Relaxed structures: CoNiSi4

One point defect at a time was put into CoNiSi4: Ni-on-Si antisite (4-fold site); Ni vacancy; Si-on-Ni antisite. The perfect cell has 24 atoms. Its lattice was held, and the atoms relaxed.

A neutral Ni-on-Si antisite (4-fold site) in CoNiSi4 (R-3m), 24-atom cell, relaxed in PBE (VASP):
{"group": "R3m", "cell": {"a": 7.61, "c": 18.65}, "sites": [["Co", "3a", 0, 0, 0.9961], ["Co", "9b", 0.001, 0.5005, 0.0001], ["Ni", "3a", 0, 0, 0.1247], ["Ni", "3a", 0, 0, 0.5008], ["Ni", "9b", 0.01, 0.505, 0.5008], ["Si", "3a", 0, 0, 0.3733], ["Si", "3a", 0, 0, 0.6272], ["Si", "3a", 0, 0, 0.8765], ["Si", "9b", 0.0013, 0.5006, 0.123], ["Si", "9b", 0.009, 0.5045, 0.8748], ["Si", "9b", 0.1671, 0.3342, 0.96], ["Si", "9b", 0.1702, 0.3404, 0.7084]]}

A neutral Ni vacancy in CoNiSi4 (R-3m), 24-atom cell, relaxed in PBE (VASP):
{"group": "R-3m", "cell": {"a": 7.61, "c": 18.65}, "sites": [["Co", "3a", 0, 0, 0], ["Co", "9e", 0, 0.5, 0], ["Ni", "9d", 0, 0.5, 0.5], ["Si", "6c", 0, 0, 0.1231], ["Si", "6c", 0, 0, 0.3734], ["Si", "18h", 0.0007, 0.5003, 0.6265], ["Si", "18h", 0.0127, 0.5064, 0.1248]]}

A neutral Si-on-Ni antisite in CoNiSi4 (R-3m), 24-atom cell, relaxed in PBE (VASP):
{"group": "R-3m", "cell": {"a": 7.61, "c": 18.65}, "sites": [["Co", "3a", 0, 0, 0], ["Co", "9e", 0, 0.5, 0], ["Ni", "9d", 0, 0.5, 0.5], ["Si", "3b", 0, 0, 0.5], ["Si", "6c", 0, 0, 0.1221], ["Si", "6c", 0, 0, 0.3686], ["Si", "18h", 0.0034, 0.5017, 0.6273], ["Si", "18h", 0.014, 0.507, 0.8784]]}
